Relaxed structures: TiCu

Biaxial strain was applied to TiCu in the (110) plane. Positive strain is tensile. The atoms and the rest of the lattice relaxed, so that the only stress is the imposed one.

TiCu (P4/nmm), -0.75% biaxial strain in the (110) plane, relaxed in PBEsol (VASP):
{"group": "Cmme", "cell": {"a": 4.318, "b": 4.375, "c": 5.799}, "sites": [["Cu", "4g", 0, 0.25, 0.11], ["Ti", "4g", 0, 0.25, 0.6448]]}

TiCu (P4/nmm), +0.75% biaxial strain in the (110) plane, relaxed in PBEsol (VASP):
{"group": "Cmme", "cell": {"a": 4.326, "b": 4.384, "c": 5.887}, "sites": [["Cu", "4g", 0, 0.25, 0.8906], ["Ti", "4g", 0, 0.25, 0.3552]]}

TiCu (P4/nmm), +1.5% biaxial strain in the (110) plane, relaxed in PBEsol (VASP):
{"group": "Cmme", "cell": {"a": 4.302, "b": 4.416, "c": 5.931}, "sites": [["Cu", "4g", 0, 0.25, 0.8908], ["Ti", "4g", 0, 0.25, 0.3552]]}

TiCu (P4/nmm), +1.5% biaxial strain in the (110) plane, other dimensions held, relaxed in PBEsol (VASP):
{"group": "Cmme", "cell": {"a": 4.351, "b": 4.416, "c": 5.931}, "sites": [["Cu", "4g", 0, 0.25, 0.8907], ["Ti", "4g", 0, 0.25, 0.3551]]}
